Relaxed structures: YPt3Ni2

In YPt3Ni2, one Ni atom in 12 was replaced by Fe or Co. All runs used one cell of 36 atoms, in which the atoms and the lattice relaxed.

Fe substituting for Ni in YPt3Ni2 (P6/mmm), 1 in 12, spin-polarized, relaxed in r2SCAN:
{"group": "R32", "cell": {"a": 9.161, "c": 24.206}, "sites": [["Fe", "3a", 0, 0, 0], ["Ni", "3b", 0, 0, 0.5], ["Ni", "6c", 0, 0, 0.1676], ["Ni", "6c", 0, 0, 0.3331], ["Ni", "9d", 0, 0.3241, 0], ["Ni", "9e", 0, 0.3305, 0.5], ["Pt", "18f", 0.0121, 0.1726, 0.4162], ["Pt", "18f", 0.013, 0.1738, 0.7497], ["Pt", "18f", 0.0149, 0.1739, 0.0844], ["Y", "9d", 0, 0.6503, 0], ["Y", "9e", 0, 0.6646, 0.5]]}

Fe substituting for Ni in YPt3Ni2 (P6/mmm), 1 in 12, spin-polarized, relaxed in PBEsol:
{"group": "R32", "cell": {"a": 9.084, "c": 24.181}, "sites": [["Fe", "3a", 0, 0, 0], ["Ni", "3b", 0, 0, 0.5], ["Ni", "6c", 0, 0, 0.1674], ["Ni", "6c", 0, 0, 0.3331], ["Ni", "9d", 0, 0.3265, 0], ["Ni", "9e", 0, 0.3304, 0.5], ["Pt", "18f", 0.001, 0.1672, 0.4162], ["Pt", "18f", 0.0021, 0.1674, 0.084], ["Pt", "18f", 0.0024, 0.1683, 0.7498], ["Y", "9d", 0, 0.6544, 0], ["Y", "9e", 0, 0.6656, 0.5]]}

Co substituting for Ni in YPt3Ni2 (P6/mmm), 1 in 12, spin-polarized, relaxed in r2SCAN:
{"group": "R32", "cell": {"a": 9.149, "c": 24.23}, "sites": [["Co", "3b", 0, 0, 0.5], ["Ni", "3a", 0, 0, 0], ["Ni", "6c", 0, 0, 0.1669], ["Ni", "6c", 0, 0, 0.3327], ["Ni", "9d", 0, 0.3306, 0], ["Ni", "9e", 0, 0.3282, 0.5], ["Pt", "18f", 0.0105, 0.1719, 0.9163], ["Pt", "18f", 0.0111, 0.1726, 0.2499], ["Pt", "18f", 0.0116, 0.1722, 0.5843], ["Y", "9d", 0, 0.6651, 0], ["Y", "9e", 0, 0.6604, 0.5]]}

Co substituting for Ni in YPt3Ni2 (P6/mmm), 1 in 12, spin-polarized, relaxed in PBEsol:
{"group": "R32", "cell": {"a": 9.07, "c": 24.168}, "sites": [["Co", "3a", 0, 0, 0], ["Ni", "3b", 0, 0, 0.5], ["Ni", "6c", 0, 0, 0.1664], ["Ni", "6c", 0, 0, 0.3332], ["Ni", "9d", 0, 0.3344, 0], ["Ni", "9e", 0, 0.3326, 0.5], ["Pt", "18f", 0.0004, 0.1668, 0.0828], ["Pt", "18f", 0.0005, 0.1669, 0.4167], ["Pt", "18f", 0.001, 0.1672, 0.7502], ["Y", "9d", 0, 0.6653, 0], ["Y", "9e", 0, 0.6662, 0.5]]}
